Relaxed structures: Hf2Ru

Films of Hf2Ru were cut with (110) or (101) faces. Each has the bulk's composition, and bare surfaces. The in-plane lattice was held at the bulk's, and all atoms relaxed.

The (101) surface of Hf2Ru (P4/mmm), 12.3 Å film, relaxed in r2SCAN:
24
Lattice="11.1312 0 0 0 3.2349 0 0 0 24.3476" pbc="T T F"
Hf 7.126 0 6.714
Ru 1.086 1.617 6.786
Hf 10.268 0 7.494
Hf 4.739 1.617 7.541
Hf 2.109 0 8.483
Ru 8.178 1.617 8.546
Ru 0.093 1.617 9.574
Hf 6.159 0 9.687
Hf 9.241 0 10.628
Hf 3.707 1.617 10.595
Hf 1.209 0 11.592
Ru 7.223 1.617 11.715
Ru 10.302 1.617 12.633
Hf 5.184 0 12.755
Hf 8.283 0 13.719
Hf 2.686 1.617 13.752
Hf 0.234 0 14.66
Ru 6.3 1.617 14.774
Ru 9.347 1.617 15.801
Hf 4.284 0 15.864
Hf 1.654 1.617 16.806
Hf 7.257 0 16.853
Hf 10.399 0 17.633
Ru 5.308 1.617 17.561

The (101) surface of Hf2Ru (P4/mmm), 12.3 Å film, relaxed in PBEsol:
24
Lattice="11.0018 0 0 0 3.2099 0 0 0 24.3476" pbc="T T F"
Hf 7.06 0 6.741
Ru 1.111 1.605 6.833
Hf 10.164 0 7.516
Hf 4.69 1.605 7.582
Hf 2.122 0 8.531
Ru 8.081 1.605 8.568
Ru 0.101 1.605 9.59
Hf 6.081 0 9.699
Hf 9.135 0 10.636
Hf 3.659 1.605 10.625
Hf 1.206 0 11.599
Ru 7.133 1.605 11.716
Ru 10.188 1.605 12.632
Hf 5.113 0 12.748
Hf 8.186 0 13.711
Hf 2.66 1.605 13.723
Hf 0.238 0 14.648
Ru 6.219 1.605 14.758
Hf 4.197 0 15.816
Ru 9.24 1.605 15.779
Hf 7.158 0 16.832
Hf 1.629 1.605 16.766
Ru 5.209 1.605 17.515
Hf 10.261 0 17.606
